Relaxed structures: LaPt3Ga2

The amount of Al in LaPt3Ga2 was varied, by putting it in place of one Ga atom in cells of 36, 18 and 12 atoms. In each cell the atoms and the lattice relaxed.

LaPt3Ga2 (P6/mmm), relaxed in r2SCAN (VASP):
{"group": "P6/mmm", "cell": {"a": 5.636, "c": 3.992}, "sites": [["Ga", "2c", "1/3", "2/3", 0], ["La", "1a", 0, 0, 0], ["Pt", "3g", 0, 0.5, 0.5]]}

LaPt3Ga2 (P6/mmm), relaxed in PBEsol (VASP):
{"group": "P6/mmm", "cell": {"a": 5.581, "c": 3.993}, "sites": [["Ga", "2c", "1/3", "2/3", 0], ["La", "1a", 0, 0, 0], ["Pt", "3g", 0, 0.5, 0.5]]}

LaPt3Ga2 (P6/mmm), relaxed in optB88-vdW (SIESTA):
{"group": "P6/mmm", "cell": {"a": 5.679, "c": 4.066}, "sites": [["Ga", "2c", "1/3", "2/3", 0], ["La", "1a", 0, 0, 0], ["Pt", "3g", 0, 0.5, 0.5]]}

Al substituting for Ga in LaPt3Ga2 (P6/mmm), 8.33% Al, relaxed in r2SCAN (VASP):
{"group": "R32", "cell": {"a": 9.743, "c": 24.016}, "sites": [["Al", "3b", 0, 0, 0.5], ["Ga", "3a", 0, 0, 0], ["Ga", "6c", 0, 0, 0.167], ["Ga", "6c", 0, 0, 0.3335], ["Ga", "9d", 0, 0.3329, 0], ["Ga", "9e", 0, 0.3308, 0.5], ["La", "9d", 0, 0.6663, 0], ["La", "9e", 0, 0.6635, 0.5], ["Pt", "18f", 0.0004, 0.1659, 0.5825], ["Pt", "18f", 0.0006, 0.1674, 0.2503], ["Pt", "18f", 0.0012, 0.1673, 0.0834]]}

Al substituting for Ga in LaPt3Ga2 (P6/mmm), 8.33% Al, relaxed in PBEsol (VASP):
{"group": "R32", "cell": {"a": 9.644, "c": 24.045}, "sites": [["Al", "3b", 0, 0, 0.5], ["Ga", "3a", 0, 0, 0], ["Ga", "6c", 0, 0, 0.1669], ["Ga", "6c", 0, 0, 0.3335], ["Ga", "9d", 0, 0.3328, 0], ["Ga", "9e", 0, 0.331, 0.5], ["La", "9d", 0, 0.666, 0], ["La", "9e", 0, 0.6634, 0.5], ["Pt", "18f", 0.0003, 0.166, 0.5826], ["Pt", "18f", 0.0004, 0.1672, 0.2502], ["Pt", "18f", 0.001, 0.1672, 0.0834]]}

Al substituting for Ga in LaPt3Ga2 (P6/mmm), 16.7% Al, relaxed in r2SCAN (VASP):
{"group": "R32", "cell": {"a": 9.753, "c": 11.982}, "sites": [["Al", "3b", 0, 0, 0.5], ["Ga", "6c", 0, 0, 0.1664], ["Ga", "9e", 0, 0.3311, 0.5], ["La", "9e", 0, 0.6634, 0.5], ["Pt", "9d", 0, 0.1675, 0], ["Pt", "18f", 0.0016, 0.1666, 0.3351]]}

Al substituting for Ga in LaPt3Ga2 (P6/mmm), 16.7% Al, relaxed in PBEsol (VASP):
{"group": "R32", "cell": {"a": 9.646, "c": 12.018}, "sites": [["Al", "3b", 0, 0, 0.5], ["Ga", "6c", 0, 0, 0.1664], ["Ga", "9e", 0, 0.3307, 0.5], ["La", "9e", 0, 0.663, 0.5], ["Pt", "9d", 0, 0.1674, 0], ["Pt", "18f", 0.0012, 0.1665, 0.3347]]}

Al substituting for Ga in LaPt3Ga2 (P6/mmm), 25% Al, relaxed in r2SCAN (VASP):
12
Lattice="5.6323 0 0 -2.8162 4.8777 0 0 0 7.9799" pbc="T T T"
La 0 0 0
Ga 2.816 1.626 0
Al 0 3.252 0
Pt -1.404 2.441 1.978
Pt 1.404 2.441 1.978
Pt 0 4.873 1.978
La 0 0 3.99
Ga 2.816 1.626 3.99
Ga 0 3.252 3.99
Pt -1.404 2.441 6.002
Pt 1.404 2.441 6.002
Pt 0 4.873 6.002

Al substituting for Ga in LaPt3Ga2 (P6/mmm), 25% Al, relaxed in PBEsol (VASP):
12
Lattice="5.5739 0 0 -2.7869 4.8271 0 0 0 7.996" pbc="T T T"
La 0 0 0
Ga 2.787 1.609 0
Al 0 3.218 0
Pt -1.39 2.416 1.984
Pt 1.39 2.416 1.984
Pt 0 4.823 1.984
La 0 0 3.998
Ga 2.787 1.609 3.998
Ga 0 3.218 3.998
Pt -1.39 2.416 6.012
Pt 1.39 2.416 6.012
Pt 0 4.823 6.012

Al substituting for Ga in LaPt3Ga2 (P6/mmm), 25% Al, relaxed in optB88-vdW (SIESTA):
12
Lattice="5.6788 0 0 -2.8394 4.918 0 0 0 8.1103" pbc="T T T"
La 0 0 0
Ga 2.839 1.639 0
Al 0 3.279 0
Pt -1.413 2.463 2.004
Pt 1.413 2.463 2.004
Pt 0 4.91 2.004
La 0 0 4.055
Ga 2.839 1.639 4.055
Ga 0 3.279 4.055
Pt -1.413 2.463 6.106
Pt 1.413 2.463 6.106
Pt 0 4.91 6.106
